Crystal record: RbHgBiF6 (P312)

The starting structure is a calculated one from the Alexandria database (agm005071855).

r2SCAN: meta-GGA DFT (our DFT code), gave the structure
HSE06: hybrid DFT (our DFT code), at the r2SCAN geometry
PBEsol: plane-wave DFT (our DFT code), relaxed for itself

Computing times, on virtual CPUs of a shared Intel Xeon server
Method | k-points | One run
r2SCAN (our DFT code) | 5×5×4 | 1.7 min on 1 CPU
PBEsol (our DFT code) | 5×5×4 | 84 s on 1 CPU
mBEEF (VASP) | 5×5×4 | not given
r2SCAN+D3(BJ) (our DFT code) | 5×5×4 | 65 s on 1 CPU
HSE06 (our DFT code) | 3×3×2 | 2 min on 1 CPU
r2SCAN0 (our DFT code) | 3×3×2 | 2.9 min on 1 CPU
HSE06+BSE (VASP) | 4×4×4 | not given
One run is the wall time to compute the 9-atom cell from scratch, at fixed geometry with those k-points, plus any analysis of its bands, orbitals and charges, which differs between methods. The time of a method with +BSE in its name includes its semilocal bands and screening, but not the run whose gap it borrows.

Spin-orbit coupling is left out of the properties listed below, though the crystal holds Bi and Hg.

Band gap (eV): r2SCAN gives 3.85, HSE06 gives 4.95, PBEsol gives 3.39
Formation energy (eV/atom): r2SCAN gives −2.309, PBEsol gives −2.154
Volume per atom (Å³): r2SCAN gives 21.07, PBEsol gives 21.19
Bulk modulus (GPa): PBEsol gives 22
Mean electronic permittivity: r2SCAN gives 2.37, PBEsol gives 2.49
Shear modulus (GPa): PBEsol gives 8

In r2SCAN the gap is nearly direct; the valence edge is mainly F p and Bi s; the conduction edge is mainly Hg s and F p. Excitons were added by the Bethe-Salpeter equation (HSE06+BSE, in VASP), on PBEsol bands moved rigidly to the gap of HSE06. In tests, such excitons' binding energies lay up to 35% above those of published calculations. The ions are held still. In a polar crystal their screening weakens the real binding, at times severalfold if it is well under 1 eV. The equation's k-mesh and limited bands can put its refractive index 5% off, or 10% near the absorption edge. HSE06's gap is often 1 to 3 eV too narrow in a wide-gap crystal, and about 1 eV in a thin film, which puts the excitons too low by as much, and an index up to 15% too high. In HSE06+BSE, the lowest direct exciton's binding energy is 1.99 eV, the lowest bright exciton's energy is 2.97 eV and the mean refractive index at 589 nm is 1.79. The binding energy counts from the smallest direct gap, and that exciton is bright.

At 0 K, r2SCAN finds it unstable, with imaginary vibration at the zone centre (down to 54i cm⁻¹).

The crystal is trigonal (P312). Its primitive cell in JSON:
{"lattice_angstrom": [[6.2532, 0.0, 0.0], [-3.1266, 5.4154, 0.0], [0.0, 0.0, 5.5995]], "species": ["F", "F", "F", "F", "F", "F", "Rb", "Hg", "Bi"], "fractional": [[0.006, 0.3762, 0.7093], [0.6238, 0.6298, 0.7093], [0.3702, 0.994, 0.7093], [0.6238, 0.994, 0.2907], [0.3702, 0.3762, 0.2907], [0.006, 0.6298, 0.2907], [0.0, 0.0, 0.0], [0.6667, 0.3333, 0.5], [0.3333, 0.6667, 0.5]]}